TiSn3S4TeSe3 (Cm)

This crystal was modelled from TiSn3S4Te4 (C2/m; itself made from SnS2 by substitution) by replacing 75% of the Te by Se in an ordered pattern.

Structure relaxed by r2SCAN in the program VASP. Also run on that structure: TPSS (VASP). Relaxed separately: PBEsol (VASP) and the machine-learned potential PET-OMAD-S.

Computing times, on virtual CPUs of a shared Intel Xeon server
Method | k-points | One run
r2SCAN (VASP) | 5×5×5 | not given
r2SCAN (GPAW) | 5×5×5 | 5.3 min on 8 CPUs
PBEsol (VASP) | 5×5×5 | not given
TPSS (VASP) | 5×5×5 | not given
PET-OMAD-S | n/a | under 1 s on 1 CPU
One run is the wall time to compute the 12-atom cell from scratch, at fixed geometry with those k-points, plus any analysis of its bands, orbitals and charges, which differs between methods.

The formation energy's elemental references include the S8 molecule. The density of states is a broadened average over interpolated bands, and can be 20% or more from the value at the Fermi level itself.

Monoclinic, Cm (No. 8), with a = 12.611 Å, b = 7.879 Å, c = 7.348 Å, β = 122.9°
S 4b (0.4940, 0.222, 0.733), 4b (0.0040, 0.280, 0.267)
Ti 2a (0.4980, 0, 0.504)
Sn 4b (0.2484, 0.245, 0.501), 2a (0.4990, 0, 0.999)
Se 2a (0.2426, 0, 0.755), 2a (0.2515, 0, 0.248), 2a (0.7437, 0, 0.750)
Te 2a (0.7725, 0, 0.242)

Property | r2SCAN | PBEsol | PET-OMAD-S | TPSS
Formation energy (eV/atom) | −0.608 | −0.523 | −0.540 | n/a
Volume per atom (Å³) | 25.55 | 24.58 | 24.40 | n/a
Bulk modulus (GPa) | n/a | n/a | 37 | n/a
Density of states within 0.4 eV of E_F (states/eV per atom) | 0.20 | 0.31 | n/a | 0.27

It has no band gap in r2SCAN.

At 0 K, PET-OMAD-S finds no imaginary vibration at the zone centre.